Relaxed structures: Cu3AsSe4

In Cu3AsSe4, one As atom in 4 was replaced by Ge, Sn or Sb. All runs used one cell of 32 atoms, in which the atoms and the lattice relaxed.

Ge substituting for As in Cu3AsSe4 (I-42m), 1 in 4, relaxed in PBEsol (VASP):
{"group": "I-4m2", "cell": {"a": 7.812, "c": 21.962}, "sites": [["As", "2b", 0, 0, 0.5], ["As", "2c", 0, 0.5, 0.25], ["As", "2d", 0, 0.5, 0.75], ["Cu", "4e", 0, 0, 0.2491], ["Cu", "4f", 0, 0.5, 0.0005], ["Cu", "16j", 0.2493, 0.2507, 0.6247], ["Ge", "2a", 0, 0, 0], ["Se", "8i", 0, 0.2423, 0.6853], ["Se", "8i", 0, 0.2437, 0.1843], ["Se", "8i", 0, 0.253, 0.9365], ["Se", "8i", 0, 0.2565, 0.4348]]}

Sn substituting for As in Cu3AsSe4 (I-42m), 1 in 4, relaxed in PBEsol (VASP):
{"group": "I-4m2", "cell": {"a": 7.846, "c": 22.092}, "sites": [["As", "2b", 0, 0, 0.5], ["As", "2c", 0, 0.5, 0.25], ["As", "2d", 0, 0.5, 0.75], ["Cu", "4e", 0, 0, 0.2463], ["Cu", "4f", 0, 0.5, 0.0011], ["Cu", "16j", 0.2464, 0.2469, 0.6262], ["Se", "8i", 0, 0.2383, 0.6875], ["Se", "8i", 0, 0.2458, 0.1834], ["Se", "8i", 0, 0.2565, 0.4348], ["Se", "8i", 0, 0.2663, 0.9321], ["Sn", "2a", 0, 0, 0]]}

Sb substituting for As in Cu3AsSe4 (I-42m), 1 in 4, relaxed in PBEsol (VASP):
{"group": "I-4m2", "cell": {"a": 7.864, "c": 22.074}, "sites": [["As", "2b", 0, 0, 0.5], ["As", "2c", 0, 0.5, 0.25], ["As", "2d", 0, 0.5, 0.75], ["Cu", "4e", 0, 0, 0.2475], ["Cu", "4f", 0, 0.5, 0.0007], ["Cu", "16j", 0.2463, 0.2476, 0.3736], ["Sb", "2a", 0, 0, 0], ["Se", "8i", 0, 0.2393, 0.6868], ["Se", "8i", 0, 0.2445, 0.1842], ["Se", "8i", 0, 0.2574, 0.4349], ["Se", "8i", 0, 0.2688, 0.9311]]}
